Relaxed structures: Sc3In2AlN6

Biaxial strain was applied to Sc3In2AlN6 in the (001) plane. Positive strain is tensile. Indices refer to the conventional cell of the ordered crystal (C2/m). The atoms and the rest of the lattice relaxed, so that the only stress is the imposed one.

Sc3In2AlN6 (C2/m), -1.5% biaxial strain in the (001) plane, relaxed in PBE (Quantum ESPRESSO):
{"group": "C2/m", "cell": {"a": 13.625, "b": 3.168, "c": 6.42, "beta": 101.9}, "sites": [["Al", "2a", 0, 0, 0], ["In", "4i", 0.1652, 0.5, 0.3272], ["N", "4i", 0.0028, 0.5, 0.7643], ["N", "4i", 0.1584, 0, 0.0679], ["N", "4i", 0.1634, 0, 0.591], ["Sc", "2c", 0, 0, 0.5], ["Sc", "4i", 0.1637, 0.5, 0.8359]]}

Sc3In2AlN6 (C2/m), +1.5% biaxial strain in the (001) plane, relaxed in PBE (Quantum ESPRESSO):
{"group": "C2/m", "cell": {"a": 14.04, "b": 3.265, "c": 6.319, "beta": 102.16}, "sites": [["Al", "2a", 0, 0, 0], ["In", "4i", 0.1648, 0.5, 0.3283], ["N", "4i", 0.0036, 0.5, 0.7639], ["N", "4i", 0.1579, 0, 0.0699], ["N", "4i", 0.1624, 0, 0.5904], ["Sc", "2c", 0, 0, 0.5], ["Sc", "4i", 0.1619, 0.5, 0.8357]]}

Sc3In2AlN6 (C2/m), +3% biaxial strain in the (001) plane, relaxed in PBE (Quantum ESPRESSO):
{"group": "C2/m", "cell": {"a": 14.247, "b": 3.313, "c": 6.281, "beta": 102.33}, "sites": [["Al", "2a", 0, 0, 0], ["In", "4i", 0.1645, 0.5, 0.3289], ["N", "4i", 0.004, 0.5, 0.7632], ["N", "4i", 0.1568, 0, 0.0706], ["N", "4i", 0.1619, 0, 0.5905], ["Sc", "2c", 0, 0, 0.5], ["Sc", "4i", 0.1604, 0.5, 0.8356]]}

Sc3In2AlN6 (C2/m), +3% biaxial strain in the (001) plane, other dimensions held, relaxed in PBE (Quantum ESPRESSO):
{"group": "C2/m", "cell": {"a": 14.247, "b": 3.313, "c": 6.374, "beta": 102.37}, "sites": [["Al", "2a", 0, 0, 0], ["In", "4i", 0.1647, 0.5, 0.3285], ["N", "4i", 0.0037, 0.5, 0.7621], ["N", "4i", 0.1558, 0, 0.0696], ["N", "4i", 0.1622, 0, 0.5911], ["Sc", "2c", 0, 0, 0.5], ["Sc", "4i", 0.1597, 0.5, 0.8357]]}
